Relaxed structures: MnCoNi6

In MnCoNi6, every Mn atom was replaced by Fe, Pd or Pt. Each began in the structure of MnCoNi6, and the atoms and the lattice relaxed within its symmetry.

MnCoNi6 (R-3m), spin-polarized, unstable to distortion according to a learned potential, relaxed in SCAN (VASP):
{"group": "R-3m", "cell": {"a": 3.949, "c": 19.365}, "sites": [["Co", "3b", 0, 0, 0.5], ["Mn", "3a", 0, 0, 0], ["Ni", "6c", 0, 0, 0.1256], ["Ni", "6c", 0, 0, 0.2504], ["Ni", "6c", 0, 0, 0.3765]]}

PtCoNi6 (R-3m), spin-polarized, unstable to distortion according to a learned potential, relaxed in SCAN (VASP):
{"group": "R-3m", "cell": {"a": 3.98, "c": 19.54}, "sites": [["Co", "3b", 0, 0, 0.5], ["Ni", "6c", 0, 0, 0.1285], ["Ni", "6c", 0, 0, 0.2519], ["Ni", "6c", 0, 0, 0.3807], ["Pt", "3a", 0, 0, 0]]}
